Crystal record: Zr4TiZn (P4/mmm)

The starting structure is a calculated one from the Alexandria database (agm005905716).

Method
Structure relaxed by r2SCAN in our DFT code. Relaxed separately: the hybrid HSE06 (our DFT code), PBEsol (our DFT code) and the machine-learned potential MACE-MPA-0.

Computing times, on virtual CPUs of a shared Intel Xeon server
Method | k-points | One run
r2SCAN (our DFT code) | 12×12×3 | 2.4 min on 1 CPU
PBEsol (our DFT code) | 12×12×3 | 3.1 min on 1 CPU
OFR2 (VASP) | 12×12×3 | not given
r2SCAN+SOC (our DFT code) | 12×12×3 | 2.3 min on 2 CPUs
HSE06 (our DFT code) | 10×10×3 | 2 min on 4 CPUs
MACE-MPA-0 | n/a | 1.4 s on 1 CPU
PBEsol+DMFT (w2dynamics) | 12×12×4 | not given
One run is the wall time to compute the 6-atom cell from scratch, at fixed geometry with those k-points, plus any analysis of its bands, orbitals and charges, which differs between methods. DMFT's k-points and times are for primitive cells, which can have fewer atoms, and one run covers its bands and all the iterations of its loop.

HSE06 tends to make a metal's bands too wide and its moments too large, so a GGA is often nearer to measurement. The density of states is a broadened average over interpolated bands, and can be 20% or more from the value at the Fermi level itself.

Properties
Formation energy (eV/atom): r2SCAN gives −0.053, HSE06 gives −0.018, PBEsol gives −0.062, MACE-MPA-0 gives −0.064
Volume per atom (Å³): r2SCAN gives 20.73, HSE06 gives 20.93, PBEsol gives 19.89, MACE-MPA-0 gives 20.83
Bulk modulus (GPa): HSE06 gives 96, PBEsol gives 103, MACE-MPA-0 gives 95
Density of states at E_F (states/eV per atom): r2SCAN gives 1.22, HSE06 gives 1.04, PBEsol gives 1.18
Shear modulus (GPa): PBEsol gives 33, MACE-MPA-0 gives 29
Debye temperature from elasticity (K): PBEsol gives 276, MACE-MPA-0 gives 261
Highest phonon at Γ (cm⁻¹): r2SCAN gives 217, HSE06 gives 194, PBEsol gives 226, MACE-MPA-0 gives 176

It has no band gap in r2SCAN, and the states at the Fermi level are mainly Zr d and Ti d. It has none in HSE06 either. Dynamical mean-field theory (PBEsol+DMFT in w2dynamics; U = 3.7 eV and J = 0.57 eV on Ti d) describes the paramagnet at 600 K. Such results depend on U and J. The paramagnet is a Fermi liquid. It has a mass enhancement of 1.1 and no large unscreened d moment.

Stability
At 0 K, r2SCAN finds no imaginary vibration at the zone centre, though MACE-MPA-0 finds it unstable, with imaginary vibration in a supercell of 24 atoms (down to 70i cm⁻¹).

Structure
The crystal is tetragonal (P4/mmm). Its primitive cell in POSCAR format:
Zr4TiZn
1.0
3.1414 0 0
0 3.1414 0
0 0 12.6012
Ti Zn Zr
1 1 4
Direct
0 0 0
0.5 0.5 0.5
0 0 0.3487
0 0 0.6513
0.5 0.5 0.1643
0.5 0.5 0.8357